Relaxed structures: CaMoO4

Hydrostatic pressure was applied to CaMoO4. The atoms and the lattice relaxed at each pressure.

CaMoO4 (I41/a), at 2 GPa, relaxed in HSE06 (VASP):
{"group": "I4_1/a", "origin": 2, "cell": {"a": 5.21, "c": 11.349}, "sites": [["Ca", "4a", 0, 0.25, 0.125], ["Mo", "4b", 0, 0.25, 0.625], ["O", "16f", 0.1493, 0.4917, 0.7095]]}

CaMoO4 (I41/a), at 2 GPa, relaxed in PBEsol (VASP):
{"group": "I4_1/a", "origin": 2, "cell": {"a": 5.176, "c": 11.196}, "sites": [["Ca", "4a", 0, 0.25, 0.125], ["Mo", "4b", 0, 0.25, 0.625], ["O", "16f", 0.1553, 0.4927, 0.7115]]}

CaMoO4 (I41/a), at 2 GPa, relaxed in r2SCAN (VASP):
{"group": "I4_1/a", "origin": 2, "cell": {"a": 5.202, "c": 11.288}, "sites": [["Ca", "4a", 0, 0.25, 0.125], ["Mo", "4b", 0, 0.25, 0.625], ["O", "16f", 0.1537, 0.4923, 0.7106]]}

CaMoO4 (I41/a), at 4 GPa, relaxed in HSE06 (VASP):
{"group": "I4_1/a", "origin": 2, "cell": {"a": 5.177, "c": 11.247}, "sites": [["Ca", "4a", 0, 0.25, 0.125], ["Mo", "4b", 0, 0.25, 0.625], ["O", "16f", 0.152, 0.4918, 0.7102]]}

CaMoO4 (I41/a), at 4 GPa, relaxed in PBEsol (VASP):
{"group": "I4_1/a", "origin": 2, "cell": {"a": 5.145, "c": 11.096}, "sites": [["Ca", "4a", 0, 0.25, 0.125], ["Mo", "4b", 0, 0.25, 0.625], ["O", "16f", 0.1583, 0.4926, 0.7123]]}

CaMoO4 (I41/a), at 4 GPa, relaxed in r2SCAN (VASP):
{"group": "I4_1/a", "origin": 2, "cell": {"a": 5.172, "c": 11.191}, "sites": [["Ca", "4a", 0, 0.25, 0.125], ["Mo", "4b", 0, 0.25, 0.625], ["O", "16f", 0.1563, 0.4923, 0.7113]]}

CaMoO4 (I41/a), at 6 GPa, relaxed in HSE06 (VASP):
{"group": "I4_1/a", "origin": 2, "cell": {"a": 5.148, "c": 11.152}, "sites": [["Ca", "4a", 0, 0.25, 0.125], ["Mo", "4b", 0, 0.25, 0.625], ["O", "16f", 0.1544, 0.4918, 0.7109]]}

CaMoO4 (I41/a), at 6 GPa, relaxed in PBEsol (VASP):
{"group": "I4_1/a", "origin": 2, "cell": {"a": 5.117, "c": 11.005}, "sites": [["Ca", "4a", 0, 0.25, 0.125], ["Mo", "4b", 0, 0.25, 0.625], ["O", "16f", 0.1608, 0.4924, 0.713]]}

CaMoO4 (I41/a), at 6 GPa, relaxed in r2SCAN (VASP):
{"group": "I4_1/a", "origin": 2, "cell": {"a": 5.145, "c": 11.102}, "sites": [["Ca", "4a", 0, 0.25, 0.125], ["Mo", "4b", 0, 0.25, 0.625], ["O", "16f", 0.1586, 0.4922, 0.712]]}

CaMoO4 (I41/a), at 8 GPa, relaxed in HSE06 (VASP):
{"group": "I4_1/a", "origin": 2, "cell": {"a": 5.122, "c": 11.062}, "sites": [["Ca", "4a", 0, 0.25, 0.125], ["Mo", "4b", 0, 0.25, 0.625], ["O", "16f", 0.1568, 0.4917, 0.7115]]}

CaMoO4 (I41/a), at 8 GPa, relaxed in PBEsol (VASP):
{"group": "I4_1/a", "origin": 2, "cell": {"a": 5.093, "c": 10.916}, "sites": [["Ca", "4a", 0, 0.25, 0.125], ["Mo", "4b", 0, 0.25, 0.625], ["O", "16f", 0.1633, 0.4921, 0.7137]]}

CaMoO4 (I41/a), at 8 GPa, relaxed in r2SCAN (VASP):
{"group": "I4_1/a", "origin": 2, "cell": {"a": 5.12, "c": 11.019}, "sites": [["Ca", "4a", 0, 0.25, 0.125], ["Mo", "4b", 0, 0.25, 0.625], ["O", "16f", 0.1609, 0.492, 0.7126]]}
